Monoclinic CdHg2S2Se from first principles

The starting structure is that of HgS (P3_221), with 1/3 of the Hg replaced by Cd and 1/3 of the S replaced by Se in one ordered arrangement.

Structure relaxed by r2SCAN in our DFT code. Also run on that structure: the hybrid HSE06 (our DFT code). Relaxed separately: PBEsol (our DFT code).

Computing times, on virtual CPUs of a shared AMD EPYC server
Method | k-points | One run
r2SCAN (our DFT code) | 7×7×3 | 1.7 min on 1 CPU
PBEsol (our DFT code) | 7×7×3 | 42 s on 1 CPU
GLLB-SC (GPAW) | 7×7×3 | not given
HLE17 (VASP) | 7×7×3 | not given
DD-PBE0 (VASP) | 4×4×2 | not given
HSE06 (our DFT code) | 4×4×2 | 68 s on 1 CPU
One run is the wall time to compute the 6-atom cell from scratch, at fixed geometry with those k-points, plus any analysis of its bands, orbitals and charges, which differs between methods. One run of DD-PBE0 (VASP) leaves out the run for its permittivity.

Spin-orbit coupling is left out of the properties listed below, though the crystal holds Hg. The formation energy's elemental references include the S8 molecule.

{"space_group": "C2 (No. 5)", "abc_angstrom": [7.04, 4.424, 9.803], "angles": [90, 95.56, 90], "sites": [["S", "4c", 0.2423, 0.2917, 0.6512], ["Se", "2a", 0, 0.5023, 0], ["Cd", "2b", 0, 0.6335, 0.5], ["Hg", "4c", 0.1411, 0.1405, 0.1761]]}

Cd has 4 S at 2.55 to 2.63 Å.

Property | Method and value
Band gap (eV) | r2SCAN gives 1.33, HSE06 gives 1.81, PBEsol gives 0.81
Formation energy (eV/atom) | r2SCAN gives −0.417, PBEsol gives −0.309
Volume per atom (Å³) | r2SCAN gives 25.32, PBEsol gives 23.59
Mean static permittivity | r2SCAN gives 14.2
Bulk modulus (GPa) | PBEsol gives 30
Harmonic-mean electron mass (m_e) | r2SCAN gives 0.445

In r2SCAN the valence edge is mainly Se p. Local-orbital LDA in the program GPAW disagrees on the harmonic-mean electron mass, giving 0.621 m_e. The force field Stillinger-Weber has no result, as it relaxes the crystal to another structure.

At 0 K, r2SCAN finds no imaginary vibration at the zone centre.